Relaxed structures: Mg5HfAu6

One point defect at a time was put into Mg5HfAu6: Hf-on-Mg antisite (site 1 of 3); Mg vacancy (site 3 of 3). The perfect cell has 24 atoms. Its lattice was held, and the atoms relaxed.

Mg5HfAu6 (P-1), relaxed in r2SCAN (our DFT code):
{"group": "P-1", "cell": {"a": 4.669, "b": 6.601, "c": 8.081, "alpha": 114.11, "beta": 106.64, "gamma": 90.0}, "sites": [["Au", "2i", 0.1629, 0.9143, 0.3279], ["Au", "2i", 0.1643, 0.4136, 0.3279], ["Au", "2i", 0.4998, 0.2575, 0.0001], ["Hf", "1c", 0, 0.5, 0], ["Mg", "1a", 0, 0, 0], ["Mg", "2i", 0.3306, 0.3302, 0.6605], ["Mg", "2i", 0.3333, 0.8331, 0.6662]]}

Mg5HfAu6 (P-1), relaxed in PBEsol (VASP):
{"group": "P-1", "cell": {"a": 4.643, "b": 6.57, "c": 8.034, "alpha": 114.14, "beta": 106.69, "gamma": 90.0}, "sites": [["Au", "2i", 0.1629, 0.9133, 0.3274], ["Au", "2i", 0.1641, 0.4141, 0.3274], ["Au", "2i", 0.4997, 0.2589, 0.0001], ["Hf", "1c", 0, 0.5, 0], ["Mg", "1a", 0, 0, 0], ["Mg", "2i", 0.3303, 0.3301, 0.6602], ["Mg", "2i", 0.3335, 0.8334, 0.6669]]}

Mg5HfAu6 (P-1), relaxed in BEEF-vdW (VASP):
{"group": "P-1", "cell": {"a": 4.744, "b": 6.711, "c": 8.208, "alpha": 114.13, "beta": 106.7, "gamma": 90.0}, "sites": [["Au", "2i", 0.1639, 0.9138, 0.3284], ["Au", "2i", 0.1647, 0.4146, 0.3284], ["Au", "2i", 0.4999, 0.7425, 0], ["Hf", "1c", 0, 0.5, 0], ["Mg", "1a", 0, 0, 0], ["Mg", "2i", 0.3312, 0.3312, 0.6625], ["Mg", "2i", 0.3333, 0.8334, 0.6668]]}

A neutral Hf-on-Mg antisite (site 1 of 3) in Mg5HfAu6 (P-1), 24-atom cell, relaxed in r2SCAN (our DFT code):
{"group": "P-1", "cell": {"a": 8.081, "b": 8.086, "c": 8.086, "alpha": 70.54, "beta": 80.32, "gamma": 60.08}, "sites": [["Au", "2i", 0, 0.3772, 0.8801], ["Au", "2i", 0.0001, 0.1209, 0.6234], ["Au", "2i", 0.3286, 0.9581, 0.1247], ["Au", "2i", 0.3286, 0.7125, 0.876], ["Au", "2i", 0.3291, 0.2075, 0.3732], ["Au", "2i", 0.3292, 0.4626, 0.6274], ["Hf", "1a", 0, 0, 0], ["Hf", "2i", 0, 0.7502, 0.7503], ["Mg", "1g", 0, 0.5, 0.5], ["Mg", "2i", 0.3347, 0.5782, 0.2546], ["Mg", "2i", 0.3348, 0.0867, 0.7458], ["Mg", "2i", 0.3397, 0.33, 0.0002], ["Mg", "2i", 0.3406, 0.8295, 0.5002]]}

A neutral Hf-on-Mg antisite (site 1 of 3) in Mg5HfAu6 (P-1), 24-atom cell, relaxed in PBEsol (VASP):
{"group": "P-1", "cell": {"a": 8.034, "b": 8.042, "c": 8.045, "alpha": 99.56, "beta": 99.69, "gamma": 119.94}, "sites": [["Au", "2i", 0.0403, 0.7133, 0.1243], ["Au", "2i", 0.1203, 0.1203, 0.3765], ["Au", "2i", 0.2079, 0.5367, 0.6271], ["Au", "2i", 0.2861, 0.9591, 0.8751], ["Au", "2i", 0.3775, 0.3775, 0.1187], ["Au", "2i", 0.4639, 0.7926, 0.3734], ["Hf", "1a", 0, 0, 0], ["Hf", "2i", 0.2499, 0.2499, 0.7497], ["Mg", "1h", 0.5, 0.5, 0.5], ["Mg", "2i", 0.0873, 0.4215, 0.254], ["Mg", "2i", 0.1701, 0.8296, 0.4998], ["Mg", "2i", 0.3301, 0.6702, 0.0002], ["Mg", "2i", 0.4212, 0.0869, 0.2536]]}

A neutral Hf-on-Mg antisite (site 1 of 3) in Mg5HfAu6 (P-1), 24-atom cell, relaxed in BEEF-vdW (VASP):
{"group": "P-1", "cell": {"a": 8.208, "b": 8.216, "c": 8.218, "alpha": 99.55, "beta": 99.67, "gamma": 119.95}, "sites": [["Au", "2i", 0.0415, 0.7129, 0.1239], ["Au", "2i", 0.1219, 0.1219, 0.3771], ["Au", "2i", 0.208, 0.5365, 0.6269], ["Au", "2i", 0.2872, 0.9586, 0.8763], ["Au", "2i", 0.378, 0.3779, 0.121], ["Au", "2i", 0.4634, 0.7919, 0.3729], ["Hf", "1a", 0, 0, 0], ["Hf", "2i", 0.248, 0.248, 0.7514], ["Mg", "1h", 0.5, 0.5, 0.5], ["Mg", "2i", 0.0867, 0.4204, 0.2536], ["Mg", "2i", 0.1696, 0.8306, 0.5001], ["Mg", "2i", 0.3314, 0.6684, 0.9999], ["Mg", "2i", 0.4205, 0.0868, 0.2537]]}

A neutral Mg vacancy (site 3 of 3) in Mg5HfAu6 (P-1), 24-atom cell, relaxed in r2SCAN (our DFT code):
23
Lattice="7.3762 -3.3007 -0.0379 5.9339 3.3007 4.4026 -1.4423 -6.6013 4.4405" pbc="T T T"
Au 2.304 -1.655 0.775
Mg 4.456 -3.421 1.458
Au 6.484 -1.556 2.148
Au 6.726 -5.031 2.225
Mg 8.84 -3.234 2.863
Mg 1.627 -3.304 2.985
Au 11.147 -1.723 3.495
Au 3.78 -1.521 3.565
Au 3.698 -5.085 3.816
Hf 5.983 -6.651 4.432
Mg 5.848 -3.302 4.375
Hf 5.989 0.05 4.408
Mg 13.303 0.001 4.362
Au 8.113 -4.888 5.054
Au 0.876 -4.947 5.172
Au 8.081 -1.712 5.15
Mg 10.36 -3.3 5.86
Mg 3.007 -3.181 5.911
Au 5.049 -5.046 6.55
Au 5.29 -1.57 6.629
Mg 7.454 -6.599 7.353
Mg 7.376 -3.368 7.355
Au 9.605 -4.874 8.241

A neutral Mg vacancy (site 3 of 3) in Mg5HfAu6 (P-1), 24-atom cell, relaxed in PBEsol (VASP):
23
Lattice="7.3316 -3.2851 -0.0415 5.8958 3.2851 4.3734 -1.4358 -6.5703 4.4149" pbc="T T T"
Au 2.296 -1.641 0.779
Mg 4.431 -3.418 1.444
Au 6.432 -1.531 2.13
Au 6.688 -5.017 2.214
Mg 8.771 -3.21 2.839
Mg 1.63 -3.287 2.973
Au 11.089 -1.732 3.443
Au 3.764 -1.483 3.509
Au 3.665 -5.089 3.817
Mg 5.794 -3.286 4.34
Mg 13.215 0 4.328
Hf 5.956 -6.624 4.403
Hf 5.96 0.054 4.386
Au 8.054 -4.862 5.02
Au 0.877 -4.929 5.141
Au 8.022 -1.707 5.118
Mg 10.298 -3.285 5.819
Mg 2.988 -3.152 5.874
Au 5.007 -5.04 6.503
Au 5.263 -1.554 6.586
Mg 7.406 -6.569 7.308
Mg 7.317 -3.36 7.307
Au 9.54 -4.836 8.207

A neutral Mg vacancy (site 3 of 3) in Mg5HfAu6 (P-1), 24-atom cell, relaxed in BEEF-vdW (VASP):
23
Lattice="7.4903 -3.3554 -0.0434 6.0228 3.3554 4.4681 -1.4675 -6.7107 4.5115" pbc="T T T"
Mg -0.001 0 0
Au 2.289 -1.689 0.761
Mg 4.518 -3.407 1.481
Au 6.793 -5.097 2.238
Au 6.635 -1.586 2.187
Mg 9.005 -3.313 2.916
Mg 1.602 -3.356 3.018
Au 11.307 -1.721 3.622
Au 3.83 -1.594 3.675
Au 3.784 -5.119 3.815
Hf 6.052 -6.748 4.488
Mg 5.974 -3.356 4.452
Hf 6.057 0.037 4.47
Au 0.83 -5.022 5.247
Au 8.236 -5 5.163
Au 8.22 -1.711 5.211
Mg 10.52 -3.355 5.942
Mg 3.049 -3.303 5.993
Au 5.175 -5.125 6.673
Au 5.332 -1.614 6.724
Mg 7.548 -6.71 7.461
Mg 7.518 -3.397 7.481
Au 9.79 -4.989 8.284
